Magnetic moments of ErTiFe8Co3 (Imm2)

The starting structure is Materials Project mp-1225575.

VASP relaxed the atoms and the lattice in PBE, with PBE PAW potentials (Ti_pv, Fe_pv, Co, Er_3), a 520 eV cutoff, Gaussian smearing of 0.1 eV and 6×6×6 k-points along the computed cell's own vectors. The spins are collinear and spin–orbit coupling is left out, so no moment has an orbital part. An atom's moment is the part within a sphere round it, so the atoms' moments needn't add up to the cell's. In a test, such moments on V to Ni lay typically 0.2 to 0.4 μB from measured ordered moments.

Computing times, on virtual CPUs of a shared Intel Xeon server
Method | k-points | Work | Runs | Total CPU time
PBE (VASP) | 6×6×6 | 1 cell of 13 atoms, relaxed | 6 | 37 h
A total includes any relaxation, mostly from another method's geometry, and further runs for band edges, spin states, other properties or references, whose cells and meshes can differ.

The 4f electrons of Er are frozen in the core, as in Er³⁺, so no computed moment includes theirs. By Hund's rules the free ion has 9 μB, from spin and orbit together, and a crystal's field can lower that. The PBE formation energy is against the pure elements, each relaxed by the same method, and has no fitted corrections. In a test on known compounds, such values lay typically 0.05 eV per atom from measured enthalpies, and over 0.18 in one case of ten. It doesn't show whether the crystal is stable against other compounds.

The crystal is orthorhombic (Imm2). Its 13-atom cell in extended XYZ format, in Å:
13
Lattice="-2.3504 4.1967 4.2045 2.3504 -4.1967 4.2045 2.3504 4.1967 -4.2045" pbc="T T T"
Ti 0 0 3.174
Fe 0 4.197 2.235
Fe 2.35 0 1.901
Fe 2.35 1.815 0
Fe 0 2.381 4.204
Fe 1.177 -2.09 6.287
Fe 1.173 2.107 2.082
Fe 1.177 2.09 6.287
Fe 1.173 6.287 2.082
Co 0 0 5.474
Co 2.35 1.197 4.18
Co 2.35 -1.197 4.18
Er 0 0 8.367

Spin moments in μB, without the 4f electrons of Er, in the same order of atoms:
PBE: −0.69 2.27 2.12 2.28 2.28 1.92 1.92 1.92 1.92 1.17 1.59 1.59 −0.45

Net spin moment of the 13-atom cell, without the 4f electrons of Er: PBE gives 19.39 μB
Formation energy: PBE gives −0.111 eV/atom
Volume: PBE gives 12.76 Å³ per atom

In PBE the state given has antiparallel spins that don't cancel, and no gap or one of under 0.1 eV. Its spins started with sizes of 3 μB on Fe and 2.5 μB on Co. The crystal was first relaxed from a start with parallel spins, and one other pattern of signs was then tried at that geometry. That ended with much the same moments as the first. An order that wasn't tried may lie lower. The relaxation kept the symmetry of the atoms and their starting spins. Any distortions of under 0.02 Å were then averaged out.